Relaxed structures: Sr3Al2SnGe

One point defect at a time was put into Sr3Al2SnGe: Ge-on-Al antisite (next to 1 Al and 2 Ge); Ge vacancy; Al-on-Sn antisite. The perfect cell has 35 atoms. Its lattice was held, and the atoms relaxed.

A neutral Ge-on-Al antisite (next to 1 Al and 2 Ge) in Sr3Al2SnGe (Imm2), 35-atom cell, relaxed in r2SCAN:
35
Lattice="8.7281 -4.9349 0 4.364 9.8698 0 -6.5461 -2.4674 9.7989" pbc="T T T"
Sr 4.357 0.05 0.043
Sr 4.371 4.885 0.043
Ge 6.552 -2.46 0.801
Ge 2.151 2.466 0.785
Ge 6.577 2.469 0.785
Ge 10.904 2.46 0.801
Ge 6.546 7.402 0.803
Al 4.362 -2.475 2.221
Al -0.012 2.469 2.22
Al 8.74 2.466 2.22
Al 4.366 7.41 2.221
Ge 4.364 2.467 2.259
Sr 6.546 -4.935 3.517
Sr 2.205 0.019 3.481
Sr 6.516 0.025 3.479
Sr 2.212 4.91 3.479
Sr 6.523 4.916 3.481
Al -0.001 -2.503 4.757
Al 4.365 -2.432 4.757
Al -0.008 2.48 4.754
Al 4.364 2.467 4.772
Al 8.736 2.455 4.754
Sn -2.185 -2.465 6.337
Sn 2.182 -2.467 6.328
Sn -2.18 2.465 6.337
Sn 2.179 2.47 6.308
Sn 6.549 2.465 6.308
Sr 4.365 -4.928 7.186
Sr -0.001 -0.007 7.186
Sr 4.36 -0.01 7.211
Sr 0 4.935 7.21
Sr 4.368 4.945 7.211
Sr 2.182 -2.467 9.795
Sr 2.191 2.482 9.796
Sr 6.537 2.453 9.796

A neutral Ge-on-Al antisite (next to 1 Al and 2 Ge) in Sr3Al2SnGe (Imm2), 35-atom cell, relaxed in PBEsol:
35
Lattice="8.6669 -4.8358 0 4.3335 9.6715 0 -6.5002 -2.4179 9.7483" pbc="T T T"
Sr 4.327 0.04 0.03
Sr 4.34 4.795 0.03
Ge 6.504 -2.411 0.787
Ge 2.144 2.417 0.776
Ge 6.523 2.419 0.776
Ge 10.83 2.411 0.787
Ge 6.5 7.254 0.792
Al 4.331 -2.432 2.207
Al -0.009 2.419 2.204
Ge 4.333 2.418 2.238
Al 8.675 2.417 2.204
Al 4.336 7.267 2.207
Sr 6.5 -4.836 3.497
Sr 2.187 0.019 3.462
Sr 6.471 0.02 3.457
Sr 2.196 4.816 3.457
Sr 6.48 4.816 3.462
Al -0.001 -2.448 4.736
Al 4.334 -2.388 4.736
Al -0.008 2.432 4.734
Al 4.333 2.418 4.744
Al 8.675 2.403 4.734
Sn -2.168 -2.417 6.316
Sn 2.167 -2.418 6.305
Sn -2.165 2.417 6.316
Sn 2.164 2.419 6.287
Sn 6.503 2.416 6.287
Sr 4.336 -4.83 7.163
Sr -0.003 -0.006 7.163
Sr 4.33 -0.007 7.184
Sr 0 4.836 7.184
Sr 4.337 4.843 7.184
Sr 2.167 -2.418 9.736
Sr 2.177 2.43 9.735
Sr 6.49 2.406 9.735

A neutral Ge vacancy in Sr3Al2SnGe (Imm2), 35-atom cell, relaxed in r2SCAN:
34
Lattice="8.7281 -4.9349 0 4.364 9.8698 0 -6.5461 -2.4674 9.7989" pbc="T T T"
Sr 4.245 -0.048 0.022
Sr 8.797 -0.036 0.013
Sr 4.295 4.971 0.013
Sr 8.848 4.983 0.022
Ge 6.526 -2.412 0.829
Ge 2.101 2.465 0.822
Ge 10.991 2.47 0.822
Ge 6.566 7.346 0.829
Al 4.364 -2.467 2.246
Al -0.037 2.445 2.219
Al 4.328 2.474 2.165
Al 8.764 2.461 2.165
Al 4.401 7.425 2.219
Sr 6.538 -4.945 3.51
Sr 2.19 0.01 3.51
Sr 6.543 0.034 3.499
Sr 2.182 4.935 3.486
Sr 6.549 4.901 3.499
Al 4.337 2.472 4.735
Al 8.755 2.463 4.735
Al 0.005 -2.468 4.756
Al 4.364 -2.467 4.77
Al -0.005 2.468 4.756
Sn 2.178 -2.458 6.34
Sn -2.178 2.458 6.34
Sn 6.546 2.467 6.293
Sn -2.168 -2.463 6.368
Sn 2.168 2.463 6.368
Sr 0 0 7.117
Sr 4.354 -4.942 7.192
Sr 4.374 0.007 7.192
Sr -0.007 4.923 7.202
Sr 4.371 4.947 7.202
Sr 6.546 2.467 9.79

A neutral Ge vacancy in Sr3Al2SnGe (Imm2), 35-atom cell, relaxed in PBEsol:
34
Lattice="8.6669 -4.8358 0 4.3335 9.6715 0 -6.5002 -2.4179 9.7483" pbc="T T T"
Sr 4.228 -0.041 0.003
Sr 8.732 -0.036 -0.001
Sr 4.268 4.872 -0.001
Sr 8.773 4.877 0.003
Ge 6.482 -2.365 0.806
Ge 2.114 2.417 0.811
Ge 10.887 2.419 0.811
Ge 6.518 7.201 0.806
Al 4.333 -2.418 2.22
Al -0.028 2.392 2.203
Al 4.334 2.421 2.152
Al 8.667 2.414 2.152
Al 4.362 7.28 2.203
Sr 6.497 -4.841 3.487
Sr 2.17 0.005 3.487
Sr 6.502 0.02 3.492
Sr 2.167 4.836 3.465
Sr 6.498 4.816 3.492
Al 0.002 -2.41 4.736
Al 4.333 -2.418 4.746
Al -0.002 2.41 4.736
Al 4.313 2.415 4.715
Al 8.688 2.421 4.715
Sn -2.157 -2.413 6.34
Sn 2.163 -2.409 6.318
Sn -2.163 2.409 6.318
Sn 2.157 2.413 6.34
Sn 6.5 2.418 6.28
Sr 0 0 7.112
Sr 4.325 -4.842 7.168
Sr 4.342 0.006 7.168
Sr -0.007 4.827 7.175
Sr 4.34 4.845 7.175
Sr 6.5 2.418 9.727

A neutral Al-on-Sn antisite in Sr3Al2SnGe (Imm2), 35-atom cell, relaxed in r2SCAN:
35
Lattice="8.7281 -4.9349 0 4.364 9.8698 0 -6.5461 -2.4674 9.7989" pbc="T T T"
Sr 8.734 0.005 0
Sr 4.358 4.93 0
Ge 6.542 -2.46 0.82
Ge 2.177 2.469 0.808
Ge 6.546 2.467 0.829
Ge 10.916 2.466 0.808
Ge 6.55 7.395 0.82
Al 4.364 -2.467 2.227
Al -0.003 2.476 2.22
Al 4.348 2.474 2.237
Al 8.744 2.461 2.237
Al 4.367 7.394 2.22
Sr 6.536 -4.952 3.511
Sr 2.192 0.018 3.511
Sr 6.543 0.007 3.502
Sr 2.182 4.935 3.527
Sr 6.549 4.928 3.502
Al 4.364 -2.467 4.753
Al 0.006 -2.449 4.752
Al -0.006 2.449 4.752
Al 4.438 2.469 4.786
Al 8.655 2.466 4.786
Sn -2.18 -2.472 6.301
Sn 2.187 -2.463 6.315
Sn -2.187 2.463 6.315
Sn 2.18 2.472 6.301
Al 6.546 2.467 6.258
Sr 4.342 -4.966 7.19
Sr 0 0 7.2
Sr 4.386 0.031 7.19
Sr 4.38 4.913 7.19
Sr -0.016 4.957 7.19
Sr -2.183 -2.466 9.798
Sr 2.183 2.466 9.798
Sr 6.546 2.467 9.788

A neutral Al-on-Sn antisite in Sr3Al2SnGe (Imm2), 35-atom cell, relaxed in PBEsol:
35
Lattice="8.6669 -4.8358 0 4.3335 9.6715 0 -6.5002 -2.4179 9.7483" pbc="T T T"
Ge 6.498 -2.411 0.802
Ge 2.162 2.419 0.791
Ge 6.5 2.418 0.815
Ge 10.838 2.417 0.791
Ge 6.503 7.247 0.802
Al 4.333 -2.418 2.208
Al -0.002 2.422 2.202
Al 4.317 2.424 2.22
Al 8.683 2.412 2.22
Al 4.336 7.249 2.202
Sr 6.49 -4.85 3.492
Sr 2.176 0.014 3.492
Sr 6.498 0.006 3.48
Sr 2.167 4.836 3.509
Sr 6.503 4.83 3.48
Al 0.006 -2.401 4.734
Al 4.333 -2.418 4.734
Al -0.006 2.401 4.734
Al 4.402 2.421 4.766
Al 8.598 2.415 4.766
Al 6.5 2.418 6.242
Sn -2.164 -2.425 6.281
Sn 2.173 -2.413 6.299
Sn -2.173 2.413 6.299
Sn 2.164 2.425 6.281
Sr 4.313 -4.867 7.165
Sr 0 0 7.177
Sr 4.354 0.031 7.165
Sr 4.351 4.813 7.168
Sr -0.018 4.858 7.168
Sr -2.166 -2.417 9.734
Sr 2.174 -2.413 9.735
Sr -2.174 2.413 9.735
Sr 2.166 2.417 9.734
Sr 6.5 2.418 9.724
